Relaxed structures: LaY2N3

In LaY2N3, one N atom in 12 (next to 3 La and 3 Y) was replaced by C, O or S. All runs used one cell of 24 atoms, in which the atoms and the lattice relaxed.

C substituting for N (next to 3 La and 3 Y) in LaY2N3 (P-3m1), 1 in 12, spin-polarized, relaxed in PBEsol (Quantum ESPRESSO):
{"group": "P3m1", "cell": {"a": 7.047, "c": 8.727}, "sites": [["C", "1a", 0, 0, 0.8291], ["La", "1b", "1/3", "2/3", 0.9946], ["La", "3d", 0.3382, 0.1691, 0.9997], ["N", "1b", "1/3", "2/3", 0.5031], ["N", "1c", "2/3", "1/3", 0.1898], ["N", "3d", 0.0008, 0.5004, 0.8182], ["N", "3d", 0.1673, 0.3347, 0.184], ["N", "3d", 0.3331, 0.1665, 0.5011], ["Y", "1a", 0, 0, 0.3381], ["Y", "1c", "2/3", "1/3", 0.6567], ["Y", "3d", 0.0002, 0.5001, 0.3385], ["Y", "3d", 0.1688, 0.3376, 0.6547]]}

O substituting for N (next to 3 La and 3 Y) in LaY2N3 (P-3m1), 1 in 12, relaxed in PBEsol (Quantum ESPRESSO):
{"group": "P3m1", "cell": {"a": 7.011, "c": 8.677}, "sites": [["La", "1b", "1/3", "2/3", 0.0006], ["La", "3d", 0.3339, 0.167, 0.0024], ["N", "1b", "1/3", "2/3", 0.5022], ["N", "1c", "2/3", "1/3", 0.1763], ["N", "3d", 0.0002, 0.5001, 0.8189], ["N", "3d", 0.166, 0.3321, 0.182], ["N", "3d", 0.3325, 0.1663, 0.5016], ["O", "1a", 0, 0, 0.8104], ["Y", "1a", 0, 0, 0.3415], ["Y", "1c", "2/3", "1/3", 0.6602], ["Y", "3d", 0.0002, 0.5001, 0.3404], ["Y", "3d", 0.1684, 0.3369, 0.6576]]}

S substituting for N (next to 3 La and 3 Y) in LaY2N3 (P-3m1), 1 in 12, relaxed in PBEsol (Quantum ESPRESSO):
{"group": "P3m1", "cell": {"a": 7.094, "c": 8.797}, "sites": [["La", "1b", "1/3", "2/3", 0.9952], ["La", "3d", 0.3463, 0.1732, 0.0145], ["N", "1b", "1/3", "2/3", 0.496], ["N", "1c", "2/3", "1/3", 0.1898], ["N", "3d", 0.0032, 0.5016, 0.8149], ["N", "3d", 0.1659, 0.3318, 0.18], ["N", "3d", 0.334, 0.167, 0.4972], ["S", "1a", 0, 0, 0.8176], ["Y", "1a", 0, 0, 0.3429], ["Y", "1c", "2/3", "1/3", 0.6628], ["Y", "3d", 0.1754, 0.3508, 0.6504], ["Y", "3d", 0.5008, 0.0016, 0.3416]]}
